Crystal record: FePd2Co2Pt4 (Cm)

This crystal was modelled from Fe3Co2Pt4 (C2/m) by replacing 66.7% of the Fe by Cu in an ordered pattern, then replacing Cu by Pd.

We optimised the atoms and lattice with plane-wave r2SCAN in VASP, keeping the symmetry. For comparison we relaxed it with PBEsol (Quantum ESPRESSO) and the machine-learned potential PET-OMat-S.

Computing times, on virtual CPUs of a shared Intel Xeon server
Method | k-points | One run
r2SCAN (VASP) | 9×9×4 | not given
r2SCAN (GPAW) | 9×9×4 | 47 min on 8 CPUs
PBEsol (Quantum ESPRESSO) | 9×9×4 | not given
PET-OMat-S | n/a | under 1 s on 1 CPU
One run is the wall time to compute the 9-atom cell from scratch, at fixed geometry with those k-points, plus any analysis of its bands, orbitals and charges, which differs between methods.

r2SCAN tends to overstate a metal's moments. The spins were started parallel, and another order may lie lower.

data_FePd2Co2Pt4
_symmetry_space_group_name_H-M 'Cm'
_symmetry_Int_Tables_number 8
_cell_length_a 8.561
_cell_length_b 3.817
_cell_length_c 8.176
_cell_angle_alpha 90
_cell_angle_beta 107.33
_cell_angle_gamma 90
loop_
_atom_site_label
_atom_site_fract_x
_atom_site_fract_y
_atom_site_fract_z
Pd1 0.9988 0 0.9988
Pd2 0.6697 0 0.5485
Fe1 0.332 0 0.4435
Co1 0.6678 0 0.2242
Co2 0.3347 0 0.7749
Pt1 0.9965 0 0.6667
Pt2 0.999 0 0.3345
Pt3 0.6708 0 0.8883
Pt4 0.3308 0 0.1207

At 0 K, PET-OMat-S finds no imaginary vibration in a supercell of 72 atoms.

Property | Method and value
Formation energy (eV/atom) | r2SCAN gives −0.163, PBEsol gives −0.078, PET-OMat-S gives −0.093
Spin moment per atom (μB) | r2SCAN gives 1.04, PBEsol gives 0.96
Volume per atom (Å³) | r2SCAN gives 14.17, PBEsol gives 13.68, PET-OMat-S gives 14.27
Bulk modulus (GPa) | PET-OMat-S gives 145

It has no band gap in r2SCAN, and the states at the Fermi level are mainly Pt d and Co d. The force field EAM disagrees on the bulk modulus, giving 253 GPa.